Relaxed structures: CaMgIn

One point defect at a time was put into CaMgIn: Mg vacancy; Mg-on-Ca antisite; Ar interstitial. The perfect cell has 27 atoms. Its lattice was held, and the atoms relaxed.

A neutral Mg vacancy in CaMgIn (P31m), 27-atom cell, relaxed in r2SCAN:
26
Lattice="8.0408 0 4.4065 -4.0204 6.9636 4.4065 -4.0204 -6.9636 4.4065" pbc="T T T"
Mg 0.965 -1.743 2.216
Mg 0.965 1.743 2.216
Ca 3.332 0 4.347
Ca -1.684 -2.859 4.363
In -0.03 0 4.388
Ca -1.684 2.859 4.363
In 4.028 -2.322 6.54
Mg 6.05 0 6.54
In 4.028 2.322 6.54
In -3.975 -2.32 6.626
Mg 1.01 -1.705 6.592
Mg -1.972 0 6.646
Mg 1.01 1.705 6.592
In -3.975 2.32 6.626
In -0.137 -4.513 6.678
In -0.137 4.513 6.678
Ca 2.38 -4.068 8.774
Ca 3.386 0 8.788
Ca 2.38 4.068 8.774
Ca -1.704 -2.779 8.921
Ca -4.654 0 8.899
In 0.024 0 8.861
Ca -1.704 2.779 8.921
Mg 1.076 -1.724 11.013
Mg 1.076 1.724 11.013
In -0.013 0 13.16

A neutral Mg vacancy in CaMgIn (P31m), 27-atom cell, relaxed in PBEsol:
26
Lattice="7.9773 0 4.3567 -3.9887 6.9086 4.3567 -3.9887 -6.9086 4.3567" pbc="T T T"
Ca -1.65 -2.827 4.318
In 0.006 0 4.344
Ca 3.321 0 4.304
Ca -1.65 2.827 4.318
Mg -3.017 -5.181 6.518
In -3.948 -2.31 6.538
In 3.996 -2.291 6.497
Mg 1.003 -1.696 6.548
Mg 5.994 0 6.496
Mg 1.003 1.696 6.548
In -3.948 2.31 6.538
In 3.996 2.291 6.497
Mg -3.017 5.181 6.518
In -0.103 -4.508 6.58
Mg -1.97 0 6.551
In -0.103 4.508 6.58
Ca 2.353 -4.05 8.677
Ca 3.32 0 8.71
Ca 2.353 4.05 8.677
Ca -1.686 -2.799 8.8
Ca -4.611 0 8.772
In -0.047 0 8.803
Ca -1.686 2.799 8.8
Mg 1.063 -1.742 10.892
Mg 1.063 1.742 10.892
In -0.05 0 12.979

A neutral Mg-on-Ca antisite in CaMgIn (P31m), 27-atom cell, relaxed in r2SCAN:
27
Lattice="8.0408 0 4.4065 -4.0204 6.9636 4.4065 -4.0204 -6.9636 4.4065" pbc="T T T"
Mg 1.003 -1.732 2.268
Mg 1.003 1.732 2.268
Ca -1.692 -2.929 4.392
In -0.098 0 4.408
Mg 3.034 0 4.421
Ca -1.692 2.929 4.392
In 4.047 -2.236 6.344
In 4.047 2.236 6.344
Mg 6.053 0 6.402
In -4.004 -2.296 6.61
Mg 0.972 -1.722 6.63
Mg -2.023 0 6.629
Mg 0.972 1.722 6.63
In -4.004 2.296 6.61
In -0.038 -4.706 6.88
In -0.038 4.706 6.88
Ca 2.519 -4.019 8.735
Ca 3.399 0 8.713
Ca 2.519 4.019 8.735
In -7.882 0 8.79
In -0.033 0 8.827
Ca -1.777 -2.803 8.905
Ca -4.645 0 8.907
Ca -1.777 2.803 8.905
Mg 1.069 -1.73 10.926
Mg 1.069 1.73 10.926
Mg -2.002 0 11.209

A neutral Mg-on-Ca antisite in CaMgIn (P31m), 27-atom cell, relaxed in PBEsol:
27
Lattice="7.9773 0 4.3567 -3.9887 6.9086 4.3567 -3.9887 -6.9086 4.3567" pbc="T T T"
Mg 0.997 -1.74 2.24
Mg 0.997 1.74 2.24
Ca -1.676 -2.903 4.342
Ca -1.676 2.903 4.342
In -0.094 0 4.358
Mg 3.019 0 4.374
In 4.018 -2.228 6.268
Mg 5.994 0 6.322
In 4.018 2.228 6.268
In -3.972 -2.274 6.533
In -3.972 2.274 6.533
Mg 0.967 -1.73 6.562
Mg -2.022 0 6.55
Mg 0.967 1.73 6.562
In -0.04 -4.66 6.809
In -0.04 4.66 6.809
Ca 2.51 -3.993 8.633
Ca 3.366 0 8.605
Ca 2.51 3.993 8.633
In -7.81 0 8.687
In -0.042 0 8.731
Ca -1.77 -2.772 8.808
Ca -4.606 0 8.814
Ca -1.77 2.772 8.808
Mg 1.068 -1.735 10.796
Mg 1.068 1.735 10.796
Mg -2.009 0 11.095

A neutral Ar interstitial in CaMgIn (P31m), 27-atom cell, relaxed in r2SCAN:
28
Lattice="8.0408 0 4.4065 -4.0204 6.9636 4.4065 -4.0204 -6.9636 4.4065" pbc="T T T"
In 0.754 -0.029 4.16
Ca 3.81 -0.05 4.224
Ca -1.788 -2.866 4.456
Ca -1.788 2.778 4.46
Ar -2.129 -0.046 5.01
In 0.047 -4.683 6.278
In 0.052 4.582 6.291
Mg -3.204 -5.157 6.435
Mg 1.102 -1.733 6.522
Mg 6.087 -0.046 6.474
Mg 1.102 1.641 6.537
Mg -3.2 5.064 6.46
In 4.055 -2.289 6.609
In 4.056 2.193 6.609
In -4.144 -2.351 6.894
In -4.141 2.251 6.908
Mg -2.443 -0.053 7.674
In 3.727 6.911 8.648
Ca -1.523 -3.146 8.688
In 0.115 -0.054 8.739
Ca -1.514 3.035 8.695
Ca 2.31 -4.024 8.77
Ca 2.319 3.926 8.783
Ca -5.223 -0.056 8.932
Ca 3.167 -0.047 8.901
Mg -2.01 -0.051 10.707
Mg 0.9 -1.834 11.035
Mg 0.903 1.733 11.042

A neutral Ar interstitial in CaMgIn (P31m), 27-atom cell, relaxed in PBEsol:
28
Lattice="7.9773 0 4.3567 -3.9887 6.9086 4.3567 -3.9887 -6.9086 4.3567" pbc="T T T"
In 0.73 -0.019 4.092
Ca 3.765 -0.05 4.188
Ca -1.749 -2.824 4.397
Ca -1.751 2.746 4.4
Ar -2.128 -0.039 4.95
In 0.041 -4.651 6.208
In 0.049 4.549 6.229
Mg -3.153 -5.092 6.33
Mg 1.072 -1.728 6.447
Mg 6.042 -0.044 6.417
Mg -3.148 5 6.371
In 4.015 -2.264 6.544
Mg 1.073 1.639 6.469
In 4.015 2.169 6.542
In -4.106 -2.328 6.796
In -4.102 2.228 6.822
Mg -2.416 -0.056 7.589
Ca -1.511 -3.12 8.593
Ca -1.497 3.004 8.604
In 3.704 6.853 8.552
Ca 2.285 -3.998 8.668
In 0.117 -0.055 8.666
Ca 2.298 3.898 8.687
Ca -5.18 -0.062 8.823
Ca 3.133 -0.045 8.799
Mg -2.013 -0.052 10.6
Mg 0.898 -1.842 10.915
Mg 0.903 1.739 10.927
